Relaxed structures: ZnS

In ZnS, every S atom was replaced by O, Se or Te. Each began in the structure of ZnS, and the atoms and the lattice relaxed within its symmetry.

ZnSe (F-43m), held on the lattice of ZnS, relaxed in r2SCAN (VASP):
{"group": "F-43m", "cell": {"a": 5.39}, "sites": [["Se", "4d", 0.25, 0.25, 0.75], ["Zn", "4a", 0, 0, 0]]}
